Relaxed structures: TiZrCN

In TiZrCN, one N atom in 7 was replaced by O, F or Se. All runs used one cell of 28 atoms, in which the atoms and the lattice relaxed.

O substituting for N in TiZrCN (R3m), 1 in 7, relaxed in r2SCAN (VASP):
{"group": "R3", "cell": {"a": 8.387, "c": 15.522}, "sites": [["C", "3a", 0, 0, 0.1483], ["C", "9b", 0.0475, 0.8092, 0.8148], ["C", "9b", 0.1432, 0.429, 0.1487], ["N", "9b", 0.0482, 0.8084, 0.3049], ["N", "9b", 0.1424, 0.427, 0.6383], ["O", "3a", 0, 0, 0.6404], ["Ti", "3a", 0, 0, 0.8922], ["Ti", "9b", 0.047, 0.8001, 0.5558], ["Ti", "9b", 0.1411, 0.4293, 0.8914], ["Zr", "3a", 0, 0, 0.3935], ["Zr", "9b", 0.0472, 0.8095, 0.0593], ["Zr", "9b", 0.1395, 0.4262, 0.3953]]}

O substituting for N in TiZrCN (R3m), 1 in 7, relaxed in PBEsol (Quantum ESPRESSO):
{"group": "R3", "cell": {"a": 8.317, "c": 15.382}, "sites": [["C", "3a", 0, 0, 0.1486], ["C", "9b", 0.0475, 0.8093, 0.815], ["C", "9b", 0.1431, 0.429, 0.1489], ["N", "9b", 0.048, 0.8085, 0.3045], ["N", "9b", 0.1425, 0.4272, 0.638], ["O", "3a", 0, 0, 0.6397], ["Ti", "3a", 0, 0, 0.8925], ["Ti", "9b", 0.0474, 0.8009, 0.5564], ["Ti", "9b", 0.1413, 0.4292, 0.8919], ["Zr", "3a", 0, 0, 0.3932], ["Zr", "9b", 0.0473, 0.8095, 0.0592], ["Zr", "9b", 0.1398, 0.4263, 0.3949]]}

F substituting for N in TiZrCN (R3m), 1 in 7, relaxed in r2SCAN (VASP):
{"group": "R3", "cell": {"a": 8.415, "c": 15.581}, "sites": [["C", "3a", 0, 0, 0.5768], ["C", "9b", 0.0496, 0.811, 0.2426], ["C", "9b", 0.145, 0.4295, 0.5782], ["F", "3a", 0, 0, 0.0684], ["N", "9b", 0.048, 0.8075, 0.7337], ["N", "9b", 0.1425, 0.4257, 0.0667], ["Ti", "3a", 0, 0, 0.3212], ["Ti", "9b", 0.0467, 0.789, 0.9821], ["Ti", "9b", 0.1399, 0.4305, 0.3199], ["Zr", "3a", 0, 0, 0.8226], ["Zr", "9b", 0.0461, 0.8093, 0.4872], ["Zr", "9b", 0.1332, 0.4197, 0.8266]]}

F substituting for N in TiZrCN (R3m), 1 in 7, relaxed in PBEsol (Quantum ESPRESSO):
{"group": "R3", "cell": {"a": 8.344, "c": 15.438}, "sites": [["C", "3a", 0, 0, 0.5771], ["C", "9b", 0.0496, 0.8111, 0.2428], ["C", "9b", 0.1448, 0.4297, 0.5784], ["F", "3a", 0, 0, 0.0677], ["N", "9b", 0.0477, 0.8077, 0.7333], ["N", "9b", 0.1425, 0.4259, 0.0664], ["Ti", "3a", 0, 0, 0.3216], ["Ti", "9b", 0.0474, 0.7898, 0.9826], ["Ti", "9b", 0.14, 0.4304, 0.3205], ["Zr", "3a", 0, 0, 0.8223], ["Zr", "9b", 0.0463, 0.8094, 0.4871], ["Zr", "9b", 0.1339, 0.42, 0.8261]]}

Se substituting for N in TiZrCN (R3m), 1 in 7, relaxed in r2SCAN (VASP):
{"group": "R3", "cell": {"a": 8.528, "c": 15.745}, "sites": [["C", "3a", 0, 0, 0.1479], ["C", "9b", 0.054, 0.8152, 0.8133], ["C", "9b", 0.1467, 0.4245, 0.1488], ["N", "9b", 0.0423, 0.8082, 0.3051], ["N", "9b", 0.1446, 0.4314, 0.6395], ["Se", "3a", 0, 0, 0.6306], ["Ti", "3a", 0, 0, 0.893], ["Ti", "9b", 0.0445, 0.777, 0.5544], ["Ti", "9b", 0.1411, 0.4327, 0.8911], ["Zr", "3a", 0, 0, 0.3941], ["Zr", "9b", 0.0445, 0.8092, 0.0589], ["Zr", "9b", 0.1299, 0.4136, 0.4003]]}

Se substituting for N in TiZrCN (R3m), 1 in 7, relaxed in PBEsol (Quantum ESPRESSO):
{"group": "R3", "cell": {"a": 8.453, "c": 15.588}, "sites": [["C", "3a", 0, 0, 0.4231], ["C", "9b", 0.0547, 0.2413, 0.0886], ["C", "9b", 0.1494, 0.7211, 0.425], ["N", "9b", 0.0469, 0.2357, 0.599], ["N", "9b", 0.1414, 0.7089, 0.9332], ["Se", "3a", 0, 0, 0.9421], ["Ti", "3a", 0, 0, 0.6783], ["Ti", "9b", 0.0418, 0.2341, 0.3464], ["Ti", "9b", 0.1109, 0.7136, 0.683], ["Zr", "3a", 0, 0, 0.1773], ["Zr", "9b", 0.0504, 0.253, 0.8387], ["Zr", "9b", 0.1428, 0.7116, 0.1791]]}
